Relaxed structures: RuRh2Pd

In RuRh2Pd, one Ru atom in 8 was replaced by Co, Cu or Au. All runs used one cell of 32 atoms, in which the atoms and the lattice relaxed.

RuRh2Pd (P4/mmm), relaxed in PBEsol:
{"group": "P4/mmm", "cell": {"a": 2.681, "c": 7.635}, "sites": [["Pd", "1b", 0, 0, 0.5], ["Rh", "2h", 0.5, 0.5, 0.2387], ["Ru", "1a", 0, 0, 0]]}

RuRh2Pd (P4/mmm), relaxed in HSE06:
{"group": "P4/mmm", "cell": {"a": 2.678, "c": 7.662}, "sites": [["Pd", "1b", 0, 0, 0.5], ["Rh", "2h", 0.5, 0.5, 0.2367], ["Ru", "1a", 0, 0, 0]]}

Co substituting for Ru in RuRh2Pd (P4/mmm), 1 in 8, spin-polarized, relaxed in r2SCAN:
{"group": "I4/mmm", "cell": {"a": 7.614, "c": 15.345}, "sites": [["Co", "2a", 0, 0, 0], ["Pd", "4d", 0, 0.5, 0.25], ["Pd", "4e", 0, 0, 0.2495], ["Pd", "8f", 0.25, 0.25, 0.25], ["Rh", "16n", 0, 0.2475, 0.1177], ["Rh", "16n", 0, 0.2507, 0.3806], ["Ru", "2b", 0, 0, 0.5], ["Ru", "4c", 0, 0.5, 0], ["Ru", "8h", 0.2489, 0.2489, 0.5]]}

Co substituting for Ru in RuRh2Pd (P4/mmm), 1 in 8, spin-polarized, relaxed in PBEsol:
{"group": "I4/mmm", "cell": {"a": 7.567, "c": 15.241}, "sites": [["Co", "2a", 0, 0, 0], ["Pd", "4d", 0, 0.5, 0.25], ["Pd", "4e", 0, 0, 0.2496], ["Pd", "8f", 0.25, 0.25, 0.25], ["Rh", "16n", 0, 0.2474, 0.1181], ["Rh", "16n", 0, 0.2506, 0.3803], ["Ru", "2b", 0, 0, 0.5], ["Ru", "4c", 0, 0.5, 0], ["Ru", "8h", 0.2494, 0.2494, 0.5]]}

Co substituting for Ru in RuRh2Pd (P4/mmm), 1 in 8, spin-polarized, relaxed in HSE06 (doubtful):
{"group": "I4/mmm", "cell": {"a": 7.626, "c": 15.215}, "sites": [["Co", "2a", 0, 0, 0], ["Pd", "4d", 0, 0.5, 0.25], ["Pd", "4e", 0, 0, 0.2496], ["Pd", "8f", 0.25, 0.25, 0.25], ["Rh", "16n", 0, 0.2479, 0.1174], ["Rh", "16n", 0, 0.2509, 0.3815], ["Ru", "2b", 0, 0, 0.5], ["Ru", "4c", 0, 0.5, 0], ["Ru", "8h", 0.2494, 0.2494, 0.5]]}

Cu substituting for Ru in RuRh2Pd (P4/mmm), 1 in 8, relaxed in r2SCAN:
{"group": "I4/mmm", "cell": {"a": 7.619, "c": 15.343}, "sites": [["Cu", "2a", 0, 0, 0], ["Pd", "4d", 0, 0.5, 0.25], ["Pd", "4e", 0, 0, 0.2492], ["Pd", "8f", 0.25, 0.25, 0.25], ["Rh", "16n", 0, 0.2483, 0.118], ["Rh", "16n", 0, 0.2508, 0.3805], ["Ru", "2b", 0, 0, 0.5], ["Ru", "4c", 0, 0.5, 0], ["Ru", "8h", 0.2463, 0.2463, 0.5]]}

Cu substituting for Ru in RuRh2Pd (P4/mmm), 1 in 8, relaxed in PBEsol:
{"group": "I4/mmm", "cell": {"a": 7.578, "c": 15.24}, "sites": [["Cu", "2a", 0, 0, 0], ["Pd", "4d", 0, 0.5, 0.25], ["Pd", "4e", 0, 0, 0.2493], ["Pd", "8f", 0.25, 0.25, 0.25], ["Rh", "16n", 0, 0.2485, 0.1186], ["Rh", "16n", 0, 0.2507, 0.3801], ["Ru", "2b", 0, 0, 0.5], ["Ru", "4c", 0, 0.5, 0], ["Ru", "8h", 0.2466, 0.2466, 0.5]]}

Cu substituting for Ru in RuRh2Pd (P4/mmm), 1 in 8, relaxed in HSE06:
{"group": "I4/mmm", "cell": {"a": 7.575, "c": 15.303}, "sites": [["Cu", "2a", 0, 0, 0], ["Pd", "4d", 0, 0.5, 0.25], ["Pd", "4e", 0, 0, 0.2488], ["Pd", "8f", 0.25, 0.25, 0.25], ["Rh", "16n", 0, 0.2484, 0.1173], ["Rh", "16n", 0, 0.2514, 0.3808], ["Ru", "2b", 0, 0, 0.5], ["Ru", "4c", 0, 0.5, 0], ["Ru", "8h", 0.245, 0.245, 0.5]]}

Au substituting for Ru in RuRh2Pd (P4/mmm), 1 in 8, relaxed in r2SCAN:
{"group": "I4/mmm", "cell": {"a": 7.651, "c": 15.39}, "sites": [["Au", "2a", 0, 0, 0], ["Pd", "4d", 0, 0.5, 0.25], ["Pd", "4e", 0, 0, 0.2494], ["Pd", "8f", 0.25, 0.25, 0.25], ["Rh", "16n", 0, 0.25, 0.381], ["Rh", "16n", 0, 0.2539, 0.1205], ["Ru", "2b", 0, 0, 0.5], ["Ru", "4c", 0, 0.5, 0], ["Ru", "8h", 0.2435, 0.2435, 0.5]]}

Au substituting for Ru in RuRh2Pd (P4/mmm), 1 in 8, relaxed in PBEsol:
{"group": "I4/mmm", "cell": {"a": 7.61, "c": 15.286}, "sites": [["Au", "2a", 0, 0, 0], ["Pd", "4d", 0, 0.5, 0.25], ["Pd", "4e", 0, 0, 0.2495], ["Pd", "8f", 0.25, 0.25, 0.25], ["Rh", "16n", 0, 0.2499, 0.3805], ["Rh", "16n", 0, 0.2536, 0.121], ["Ru", "2b", 0, 0, 0.5], ["Ru", "4c", 0, 0.5, 0], ["Ru", "8h", 0.244, 0.244, 0.5]]}

Au substituting for Ru in RuRh2Pd (P4/mmm), 1 in 8, relaxed in HSE06:
{"group": "I4/mmm", "cell": {"a": 7.605, "c": 15.35}, "sites": [["Au", "2a", 0, 0, 0], ["Pd", "4d", 0, 0.5, 0.25], ["Pd", "4e", 0, 0, 0.2492], ["Pd", "8f", 0.25, 0.25, 0.25], ["Rh", "16n", 0, 0.2502, 0.3815], ["Rh", "16n", 0, 0.2538, 0.1199], ["Ru", "2b", 0, 0, 0.5], ["Ru", "4c", 0, 0.5, 0], ["Ru", "8h", 0.2423, 0.2423, 0.5]]}
